Crystal record: ScFeSi (I4/mmm)

The starting structure is a calculated one from the Alexandria database (agm001012814).

We optimised the atoms and lattice with plane-wave PBEsol, keeping the symmetry. We then ran the hybrid HSE06 on the result. For comparison we relaxed it with the machine-learned potential MACE-MPA-0 and r2SCAN.

Computing times, on virtual CPUs of a shared AMD EPYC server
Method | k-points | One run
PBEsol | 10×10×10 | 23 s on 1 CPU
r2SCAN | 10×10×10 | 26 s on 1 CPU
HSE06 | 10×10×10 | 33 s on 8 CPUs
HISS | 10×10×10 | 37 s on 8 CPUs
MACE-MPA-0 | n/a | under 1 s on 1 CPU
PBEsol+DMFT (w2dynamics) | 10×10×10 | not given
One run is the wall time to compute the 6-atom cell from scratch, at fixed geometry with those k-points, plus any analysis of its bands, orbitals and charges, which differs between methods. DMFT's k-points and times are for primitive cells, which can have fewer atoms, and one run covers its bands and all the iterations of its loop.

The properties listed below are for a state with no moment on Fe. HSE06 tends to make a metal's bands too wide and its moments too large, so a GGA is often nearer to measurement. The density of states is a broadened average over interpolated bands, and can be 20% or more from the value at the Fermi level itself.

The crystal is tetragonal (I4/mmm). Its primitive cell in POSCAR format:
ScFeSi
1.0
0 -3.837 0
-3.837 0 0
1.9185 -1.9185 -6.1617
Si Sc Fe
2 2 2
Direct
0.3919 0.6081 0.2162
0.6081 0.3919 0.7838
0.1504 0.8496 0.6992
0.8496 0.1504 0.3008
0.5 0 0
0 0.5 0

Formation energy (eV/atom): PBEsol gives −0.724, MACE-MPA-0 gives −0.627, r2SCAN gives −0.526
Volume per atom (Å³): PBEsol gives 15.12, MACE-MPA-0 gives 15.55, r2SCAN gives 15.49
Bulk modulus (GPa): PBEsol gives 120, MACE-MPA-0 gives 101, r2SCAN gives 116
Density of states at E_F (states/eV per atom): PBEsol gives 0.56, HSE06 gives 0.22, r2SCAN gives 0.52
Shear modulus (GPa): PBEsol gives 72, MACE-MPA-0 gives 51, r2SCAN gives 74
Debye temperature from elasticity (K): PBEsol gives 522, MACE-MPA-0 gives 445, r2SCAN gives 531

It has no band gap in PBEsol, and the states at the Fermi level are mainly Fe d. It has none in HSE06 or HISS either. Dynamical mean-field theory (PBEsol+DMFT in w2dynamics; U = 6.6 eV and J = 0.82 eV on Fe d) describes the paramagnet at 600 K. Such results depend on U and J. The paramagnet is a Fermi liquid. It has a mass enhancement of 1.3 and no large unscreened d moment.

At 0 K, PBEsol finds no imaginary vibration at the zone centre.